Relaxed structures: ScAl2N3

In ScAl2N3, one Al atom in 12 (site 1 of 3) was replaced by Co or Hg. All runs used one cell of 36 atoms, in which the atoms and the lattice relaxed.

ScAl2N3 (P-6m2), relaxed in r2SCAN+rVV10:
{"group": "P-6m2", "cell": {"a": 3.464, "c": 12.699}, "sites": [["Al", "1a", 0, 0, 0], ["Al", "1f", "2/3", "1/3", 0.5], ["Al", "2i", "2/3", "1/3", 0.1568], ["N", "1b", 0, 0, 0.5], ["N", "1e", "2/3", "1/3", 0], ["N", "2g", 0, 0, 0.1549], ["N", "2i", "2/3", "1/3", 0.3282], ["Sc", "2g", 0, 0, 0.3274]]}

Co substituting for Al (site 1 of 3) in ScAl2N3 (P-6m2), 1 in 12, spin-polarized, relaxed in HSE06:
{"group": "P-62m", "cell": {"a": 6.012, "c": 12.643}, "sites": [["Al", "2c", "1/3", "2/3", 0], ["Al", "3g", 0, 0.3337, 0.5], ["Al", "6i", 0, 0.3333, 0.1561], ["Co", "1a", 0, 0, 0], ["N", "1b", 0, 0, 0.5], ["N", "2d", "1/3", "2/3", 0.5], ["N", "2e", 0, 0, 0.1546], ["N", "3f", 0, 0.338, 0], ["N", "4h", "1/3", "2/3", 0.1551], ["N", "6i", 0, 0.333, 0.3282], ["Sc", "2e", 0, 0, 0.3275], ["Sc", "4h", "1/3", "2/3", 0.3271]]}

Co substituting for Al (site 1 of 3) in ScAl2N3 (P-6m2), 1 in 12, spin-polarized, relaxed in PBEsol:
{"group": "P-62m", "cell": {"a": 6.013, "c": 12.623}, "sites": [["Al", "2c", "1/3", "2/3", 0], ["Al", "3g", 0, 0.3336, 0.5], ["Al", "6i", 0, 0.3321, 0.1569], ["Co", "1a", 0, 0, 0], ["N", "1b", 0, 0, 0.5], ["N", "2d", "1/3", "2/3", 0.5], ["N", "2e", 0, 0, 0.1549], ["N", "3f", 0, 0.3356, 0], ["N", "4h", "1/3", "2/3", 0.1553], ["N", "6i", 0, 0.3332, 0.3286], ["Sc", "2e", 0, 0, 0.3273], ["Sc", "4h", "1/3", "2/3", 0.3273]]}

Co substituting for Al (site 1 of 3) in ScAl2N3 (P-6m2), 1 in 12, spin-polarized, relaxed in r2SCAN:
{"group": "P-62m", "cell": {"a": 6.018, "c": 12.681}, "sites": [["Al", "2c", "1/3", "2/3", 0], ["Al", "3g", 0, 0.3339, 0.5], ["Al", "6i", 0, 0.3327, 0.1559], ["Co", "1a", 0, 0, 0], ["N", "1b", 0, 0, 0.5], ["N", "2d", "1/3", "2/3", 0.5], ["N", "2e", 0, 0, 0.1549], ["N", "3f", 0, 0.3378, 0], ["N", "4h", "1/3", "2/3", 0.1547], ["N", "6i", 0, 0.3332, 0.3282], ["Sc", "2e", 0, 0, 0.3274], ["Sc", "4h", "1/3", "2/3", 0.327]]}

Co substituting for Al (site 1 of 3) in ScAl2N3 (P-6m2), 1 in 12, spin-polarized, relaxed in r2SCAN+rVV10:
{"group": "P-62m", "cell": {"a": 6.009, "c": 12.662}, "sites": [["Al", "2c", "1/3", "2/3", 0], ["Al", "3g", 0, 0.3339, 0.5], ["Al", "6i", 0, 0.3327, 0.1561], ["Co", "1a", 0, 0, 0], ["N", "1b", 0, 0, 0.5], ["N", "2d", "1/3", "2/3", 0.5], ["N", "2e", 0, 0, 0.155], ["N", "3f", 0, 0.3377, 0], ["N", "4h", "1/3", "2/3", 0.1548], ["N", "6i", 0, 0.3332, 0.3282], ["Sc", "2e", 0, 0, 0.3275], ["Sc", "4h", "1/3", "2/3", 0.327]]}

Hg substituting for Al (site 1 of 3) in ScAl2N3 (P-6m2), 1 in 12, spin-polarized, relaxed in HSE06:
{"group": "P-62m", "cell": {"a": 6.057, "c": 12.814}, "sites": [["Al", "2c", "1/3", "2/3", 0], ["Al", "3g", 0, 0.3346, 0.5], ["Al", "6i", 0, 0.3447, 0.16], ["Hg", "1a", 0, 0, 0], ["N", "1b", 0, 0, 0.5], ["N", "2d", "1/3", "2/3", 0.5], ["N", "2e", 0, 0, 0.1636], ["N", "3f", 0, 0.3788, 0], ["N", "4h", "1/3", "2/3", 0.1599], ["N", "6i", 0, 0.3337, 0.3312], ["Sc", "2e", 0, 0, 0.331], ["Sc", "4h", "1/3", "2/3", 0.3303]]}

Hg substituting for Al (site 1 of 3) in ScAl2N3 (P-6m2), 1 in 12, spin-polarized, relaxed in PBEsol:
{"group": "P-62m", "cell": {"a": 6.06, "c": 12.81}, "sites": [["Al", "2c", "1/3", "2/3", 0], ["Al", "3g", 0, 0.3349, 0.5], ["Al", "6i", 0, 0.3442, 0.1608], ["Hg", "1a", 0, 0, 0], ["N", "1b", 0, 0, 0.5], ["N", "2d", "1/3", "2/3", 0.5], ["N", "2e", 0, 0, 0.1643], ["N", "3f", 0, 0.3787, 0], ["N", "4h", "1/3", "2/3", 0.1604], ["N", "6i", 0, 0.3336, 0.3317], ["Sc", "2e", 0, 0, 0.3313], ["Sc", "4h", "1/3", "2/3", 0.3304]]}

Hg substituting for Al (site 1 of 3) in ScAl2N3 (P-6m2), 1 in 12, spin-polarized, relaxed in r2SCAN:
{"group": "P-62m", "cell": {"a": 6.065, "c": 12.855}, "sites": [["Al", "2c", "1/3", "2/3", 0], ["Al", "3g", 0, 0.3347, 0.5], ["Al", "6i", 0, 0.3453, 0.1598], ["Hg", "1a", 0, 0, 0], ["N", "1b", 0, 0, 0.5], ["N", "2d", "1/3", "2/3", 0.5], ["N", "2e", 0, 0, 0.1636], ["N", "3f", 0, 0.3809, 0], ["N", "4h", "1/3", "2/3", 0.1598], ["N", "6i", 0, 0.3337, 0.3314], ["Sc", "2e", 0, 0, 0.331], ["Sc", "4h", "1/3", "2/3", 0.3303]]}

Hg substituting for Al (site 1 of 3) in ScAl2N3 (P-6m2), 1 in 12, spin-polarized, relaxed in r2SCAN+rVV10:
{"group": "P-62m", "cell": {"a": 6.055, "c": 12.836}, "sites": [["Al", "2c", "1/3", "2/3", 0], ["Al", "3g", 0, 0.3348, 0.5], ["Al", "6i", 0, 0.345, 0.1599], ["Hg", "1a", 0, 0, 0], ["N", "1b", 0, 0, 0.5], ["N", "2d", "1/3", "2/3", 0.5], ["N", "2e", 0, 0, 0.1637], ["N", "3f", 0, 0.3805, 0], ["N", "4h", "1/3", "2/3", 0.1598], ["N", "6i", 0, 0.3337, 0.3314], ["Sc", "2e", 0, 0, 0.331], ["Sc", "4h", "1/3", "2/3", 0.3303]]}
